Computed properties of Lu2ScAlO6 (P4/mmm)

This crystal was modelled from La2ScAlO6 (P4/mmm; itself made from LaAlO3 by substitution) by replacing La by Lu.

How was it computed?
The geometry is from PBEsol (VASP, 520 eV cutoff) under symmetry constraints. Single-point runs followed with the hybrid PBE0 (VASP). Values from the machine-learned potential MACE-MPA-0 follow a separate relaxation.

Computing times, on virtual CPUs of a shared server
Method | k-points | One run
PBEsol (VASP) | 8×8×4 | 3.5 min on 1 CPU
LAK (VASP) | 8×8×4 | 4.7 min on 2 CPUs
PBE0 (VASP) | 5×5×2 | 7.2 min on 8 CPUs
MACE-MPA-0 | n/a | under 1 s on 1 CPU
One run is the wall time to compute the 10-atom cell from scratch, at fixed geometry with those k-points, plus any analysis of its bands, orbitals and charges, which differs between methods.

A machine-learned potential finds that this structure, once disturbed, distorts and gains at least 402 meV per atom. The PBE0 k-mesh misses a band edge, which was reached by a step of 0.16 eV along the PBEsol bands. PBEsol (VASP): With the Lu_3 pseudopotential, Lu's bonds to O and F come out up to about 1% shorter than in all-electron runs with the same functional, and volumes up to 4% smaller.

Where are the atoms?
data_Lu2ScAlO6
_symmetry_space_group_name_H-M 'P4/mmm'
_symmetry_Int_Tables_number 123
_cell_length_a 3.825
_cell_length_b 3.825
_cell_length_c 7.529
_cell_angle_alpha 90
_cell_angle_beta 90
_cell_angle_gamma 90
loop_
_atom_site_label
_atom_site_fract_x
_atom_site_fract_y
_atom_site_fract_z
O1 0 0.5 0
O2 0 0 0.2347
O3 0 0.5 0.5
Al1 0 0 0
Sc1 0 0 0.5
Lu1 0.5 0.5 0.239

What does the calculation predict?
Method | Band gap (eV) | Formation energy (eV/atom) | Volume per atom (Å³) | Harmonic-mean electron mass (m_e)
PBEsol | 2.50 | −3.119 | 11.02 | 0.463
PBE0 | 4.84 | n/a | n/a | n/a
MACE-MPA-0 | n/a | −3.137 | 11.25 | n/a

In PBEsol the gap is direct; the valence edge is mainly O p; the conduction edge is mainly Lu d.

What is known of its stability?
At 0 K, MACE-MPA-0 finds it unstable, with imaginary vibration at the zone centre (down to 265i cm⁻¹).